Crystal record: Ca3Ag2Zn (Cmmm)

The starting structure is a calculated one from the Alexandria database (agm005714542).

How was it computed?
We optimised the atoms and lattice with plane-wave r2SCAN in our DFT code, keeping the symmetry. For comparison we relaxed it with the hybrid HSE06 (our DFT code).

Computing times, on virtual CPUs of a shared AMD EPYC server
Method | k-points | One run
r2SCAN (our DFT code) | 7×7×10 | 86 s on 1 CPU
LAK (VASP) | 7×7×10 | not given
HSE06 (our DFT code) | 6×6×8 | 62 s on 6 CPUs
One run is the wall time to compute the 6-atom cell from scratch, at fixed geometry with those k-points, plus any analysis of its bands, orbitals and charges, which differs between methods.

The plasma energy is the unscreened one, from the bands' slopes on the Fermi surface, which was sampled on a fine grid of its own, and not on the k-mesh. It is not the plasmon's energy, which is shifted by transitions between bands. Among metals that have been measured, Drude fits to optical data mostly come within 10% of such values for simple and noble metals. They are up to about 40% lower for transition metals and their compounds, and lower still for strongly correlated ones. The mean over directions is a root mean square. The resistivity is only the part that phonons cause in a perfect, ordered crystal, by the Boltzmann equation with harmonic phonons and no thermal expansion. In tests, half of 74 compounds measured 1.1 to 2 times r2SCAN's value, or 1.2 to 2.1 times PBEsol's, in part from their defects. A quarter measured more, carbides often several times as much, and a few about a third less than was computed. The mean over directions is the inverse of the mean conductivity, and is near a polycrystal's value. HSE06 tends to make a metal's bands too wide and its moments too large, so a GGA is often nearer to measurement.

Where are the atoms?
The crystal is orthorhombic (Cmmm). Its primitive cell in POSCAR format:
Ca3Ag2Zn
1.0
2.5928 -7.8074 0
2.5928 7.8074 0
0 0 3.6771
Ca Zn Ag
3 1 2
Direct
0 0 0
0.6656 0.3344 0
0.3344 0.6656 0
0.5 0.5 0.5
0.8335 0.1665 0.5
0.1665 0.8335 0.5

What is known of its stability?
At 0 K, r2SCAN finds no imaginary vibration in a supercell of 96 atoms.

What does the calculation predict?
Method | Formation energy (eV/atom) | Volume per atom (Å³) | Resistivity from phonons at 300 K (mean over directions), in μΩ cm | Drude plasma energy (mean over directions), in eV
r2SCAN | −0.251 | 24.81 | 14.5 | 6.07
HSE06 | −0.231 | 26.02 | n/a | n/a

It has no band gap in r2SCAN. It has none in HSE06 either. LDA in the program VASP disagrees on the volume per atom, giving 22.66 Å³.